Relaxed structures: TaC

In TaC, a fraction x of the Ta atoms was replaced by Ti. Every composition used one cell of 6 atoms with 3 of these sites, and the atoms and the lattice relaxed.

Ta2TiC3 (Immm), relaxed in PBEsol (VASP):
{"group": "Immm", "cell": {"a": 3.113, "b": 4.396, "c": 9.329}, "sites": [["C", "2d", 0, 0.5, 0], ["C", "4j", 0, 0.5, 0.336], ["Ta", "4i", 0, 0, 0.3348], ["Ti", "2a", 0, 0, 0]]}

TaTi2C3 (Immm), relaxed in PBEsol (VASP):
{"group": "Immm", "cell": {"a": 3.079, "b": 4.348, "c": 9.222}, "sites": [["C", "2b", 0, 0.5, 0.5], ["C", "4j", 0, 0.5, 0.169], ["Ta", "2c", 0, 0, 0.5], ["Ti", "4i", 0, 0, 0.1677]]}
